Relaxed structures: Ga7AlSe5S3

Hydrostatic pressure was applied to Ga7AlSe5S3. The atoms and the lattice relaxed at each pressure.

Ga7AlSe5S3 (P3m1), at 1 GPa, relaxed in HSE06+D3 (VASP):
{"group": "P3m1", "cell": {"a": 3.671, "c": 31.538}, "sites": [["Al", "1a", 0, 0, 0.7159], ["Ga", "1a", 0, 0, 0.795], ["Ga", "1b", "1/3", "2/3", 0.036], ["Ga", "1b", "1/3", "2/3", 0.4614], ["Ga", "1b", "1/3", "2/3", 0.5387], ["Ga", "1b", "1/3", "2/3", 0.9585], ["Ga", "1c", "2/3", "1/3", 0.2131], ["Ga", "1c", "2/3", "1/3", 0.2906], ["S", "1a", 0, 0, 0.9264], ["S", "1b", "1/3", "2/3", 0.3229], ["S", "1b", "1/3", "2/3", 0.8276], ["Se", "1a", 0, 0, 0.0737], ["Se", "1b", "1/3", "2/3", 0.1756], ["Se", "1b", "1/3", "2/3", 0.6792], ["Se", "1c", "2/3", "1/3", 0.4239], ["Se", "1c", "2/3", "1/3", 0.5764]]}

Ga7AlSe5S3 (P3m1), at 1 GPa, relaxed in rev-vdW-DF2 (VASP):
{"group": "P3m1", "cell": {"a": 3.695, "c": 31.154}, "sites": [["Al", "1a", 0, 0, 0.7155], ["Ga", "1a", 0, 0, 0.7955], ["Ga", "1b", "1/3", "2/3", 0.0363], ["Ga", "1b", "1/3", "2/3", 0.461], ["Ga", "1b", "1/3", "2/3", 0.5392], ["Ga", "1b", "1/3", "2/3", 0.9579], ["Ga", "1c", "2/3", "1/3", 0.2126], ["Ga", "1c", "2/3", "1/3", 0.291], ["S", "1a", 0, 0, 0.9246], ["S", "1b", "1/3", "2/3", 0.3246], ["S", "1b", "1/3", "2/3", 0.8294], ["Se", "1a", 0, 0, 0.0754], ["Se", "1b", "1/3", "2/3", 0.1737], ["Se", "1b", "1/3", "2/3", 0.6775], ["Se", "1c", "2/3", "1/3", 0.4221], ["Se", "1c", "2/3", "1/3", 0.5784]]}

Ga7AlSe5S3 (P3m1), at 1 GPa, relaxed in r2SCAN+D3(BJ) (VASP):
{"group": "P3m1", "cell": {"a": 3.667, "c": 31.15}, "sites": [["Al", "1a", 0, 0, 0.7157], ["Ga", "1a", 0, 0, 0.7952], ["Ga", "1b", "1/3", "2/3", 0.0362], ["Ga", "1b", "1/3", "2/3", 0.4612], ["Ga", "1b", "1/3", "2/3", 0.5387], ["Ga", "1b", "1/3", "2/3", 0.9584], ["Ga", "1c", "2/3", "1/3", 0.213], ["Ga", "1c", "2/3", "1/3", 0.2908], ["S", "1a", 0, 0, 0.9257], ["S", "1b", "1/3", "2/3", 0.3237], ["S", "1b", "1/3", "2/3", 0.8284], ["Se", "1a", 0, 0, 0.0744], ["Se", "1b", "1/3", "2/3", 0.175], ["Se", "1b", "1/3", "2/3", 0.6785], ["Se", "1c", "2/3", "1/3", 0.4231], ["Se", "1c", "2/3", "1/3", 0.577]]}

Ga7AlSe5S3 (P3m1), at 2 GPa, relaxed in HSE06+D3 (VASP):
{"group": "P3m1", "cell": {"a": 3.652, "c": 31.007}, "sites": [["Al", "1a", 0, 0, 0.7154], ["Ga", "1a", 0, 0, 0.7955], ["Ga", "1b", "1/3", "2/3", 0.0364], ["Ga", "1b", "1/3", "2/3", 0.461], ["Ga", "1b", "1/3", "2/3", 0.5393], ["Ga", "1b", "1/3", "2/3", 0.9579], ["Ga", "1c", "2/3", "1/3", 0.2127], ["Ga", "1c", "2/3", "1/3", 0.2912], ["S", "1a", 0, 0, 0.9251], ["S", "1b", "1/3", "2/3", 0.3242], ["S", "1b", "1/3", "2/3", 0.8287], ["Se", "1a", 0, 0, 0.0749], ["Se", "1b", "1/3", "2/3", 0.1744], ["Se", "1b", "1/3", "2/3", 0.6779], ["Se", "1c", "2/3", "1/3", 0.4227], ["Se", "1c", "2/3", "1/3", 0.5777]]}

Ga7AlSe5S3 (P3m1), at 2 GPa, relaxed in rev-vdW-DF2 (VASP):
{"group": "P3m1", "cell": {"a": 3.675, "c": 30.737}, "sites": [["Al", "1a", 0, 0, 0.7152], ["Ga", "1a", 0, 0, 0.7959], ["Ga", "1b", "1/3", "2/3", 0.0366], ["Ga", "1b", "1/3", "2/3", 0.4607], ["Ga", "1b", "1/3", "2/3", 0.5396], ["Ga", "1b", "1/3", "2/3", 0.9576], ["Ga", "1c", "2/3", "1/3", 0.2123], ["Ga", "1c", "2/3", "1/3", 0.2914], ["S", "1a", 0, 0, 0.9237], ["S", "1b", "1/3", "2/3", 0.3255], ["S", "1b", "1/3", "2/3", 0.8303], ["Se", "1a", 0, 0, 0.0764], ["Se", "1b", "1/3", "2/3", 0.1728], ["Se", "1b", "1/3", "2/3", 0.6765], ["Se", "1c", "2/3", "1/3", 0.4211], ["Se", "1c", "2/3", "1/3", 0.5793]]}

Ga7AlSe5S3 (P3m1), at 2 GPa, relaxed in r2SCAN+D3(BJ) (VASP):
{"group": "P3m1", "cell": {"a": 3.65, "c": 30.733}, "sites": [["Al", "1a", 0, 0, 0.7154], ["Ga", "1a", 0, 0, 0.7958], ["Ga", "1b", "1/3", "2/3", 0.0364], ["Ga", "1b", "1/3", "2/3", 0.4608], ["Ga", "1b", "1/3", "2/3", 0.5391], ["Ga", "1b", "1/3", "2/3", 0.9578], ["Ga", "1c", "2/3", "1/3", 0.2127], ["Ga", "1c", "2/3", "1/3", 0.2912], ["S", "1a", 0, 0, 0.9247], ["S", "1b", "1/3", "2/3", 0.3246], ["S", "1b", "1/3", "2/3", 0.8295], ["Se", "1a", 0, 0, 0.0752], ["Se", "1b", "1/3", "2/3", 0.1741], ["Se", "1b", "1/3", "2/3", 0.6777], ["Se", "1c", "2/3", "1/3", 0.4221], ["Se", "1c", "2/3", "1/3", 0.578]]}

Ga7AlSe5S3 (P3m1), at 3 GPa, relaxed in HSE06+D3 (VASP):
{"group": "P3m1", "cell": {"a": 3.636, "c": 30.626}, "sites": [["Al", "1a", 0, 0, 0.715], ["Ga", "1a", 0, 0, 0.7958], ["Ga", "1b", "1/3", "2/3", 0.0368], ["Ga", "1b", "1/3", "2/3", 0.4606], ["Ga", "1b", "1/3", "2/3", 0.5395], ["Ga", "1b", "1/3", "2/3", 0.9576], ["Ga", "1c", "2/3", "1/3", 0.2124], ["Ga", "1c", "2/3", "1/3", 0.2916], ["S", "1a", 0, 0, 0.9244], ["S", "1b", "1/3", "2/3", 0.325], ["S", "1b", "1/3", "2/3", 0.8295], ["Se", "1a", 0, 0, 0.0758], ["Se", "1b", "1/3", "2/3", 0.1735], ["Se", "1b", "1/3", "2/3", 0.677], ["Se", "1c", "2/3", "1/3", 0.4218], ["Se", "1c", "2/3", "1/3", 0.5786]]}

Ga7AlSe5S3 (P3m1), at 3 GPa, relaxed in rev-vdW-DF2 (VASP):
{"group": "P3m1", "cell": {"a": 3.656, "c": 30.41}, "sites": [["Al", "1a", 0, 0, 0.7149], ["Ga", "1a", 0, 0, 0.7962], ["Ga", "1b", "1/3", "2/3", 0.0369], ["Ga", "1b", "1/3", "2/3", 0.4604], ["Ga", "1b", "1/3", "2/3", 0.5398], ["Ga", "1b", "1/3", "2/3", 0.9573], ["Ga", "1c", "2/3", "1/3", 0.212], ["Ga", "1c", "2/3", "1/3", 0.2916], ["S", "1a", 0, 0, 0.9231], ["S", "1b", "1/3", "2/3", 0.3262], ["S", "1b", "1/3", "2/3", 0.8311], ["Se", "1a", 0, 0, 0.0772], ["Se", "1b", "1/3", "2/3", 0.1719], ["Se", "1b", "1/3", "2/3", 0.6758], ["Se", "1c", "2/3", "1/3", 0.4204], ["Se", "1c", "2/3", "1/3", 0.5801]]}

Ga7AlSe5S3 (P3m1), at 3 GPa, relaxed in r2SCAN+D3(BJ) (VASP):
{"group": "P3m1", "cell": {"a": 3.633, "c": 30.392}, "sites": [["Al", "1a", 0, 0, 0.7152], ["Ga", "1a", 0, 0, 0.7962], ["Ga", "1b", "1/3", "2/3", 0.0365], ["Ga", "1b", "1/3", "2/3", 0.4605], ["Ga", "1b", "1/3", "2/3", 0.5395], ["Ga", "1b", "1/3", "2/3", 0.9574], ["Ga", "1c", "2/3", "1/3", 0.2123], ["Ga", "1c", "2/3", "1/3", 0.2914], ["S", "1a", 0, 0, 0.9239], ["S", "1b", "1/3", "2/3", 0.3253], ["S", "1b", "1/3", "2/3", 0.8303], ["Se", "1a", 0, 0, 0.0759], ["Se", "1b", "1/3", "2/3", 0.1732], ["Se", "1b", "1/3", "2/3", 0.677], ["Se", "1c", "2/3", "1/3", 0.4214], ["Se", "1c", "2/3", "1/3", 0.5789]]}
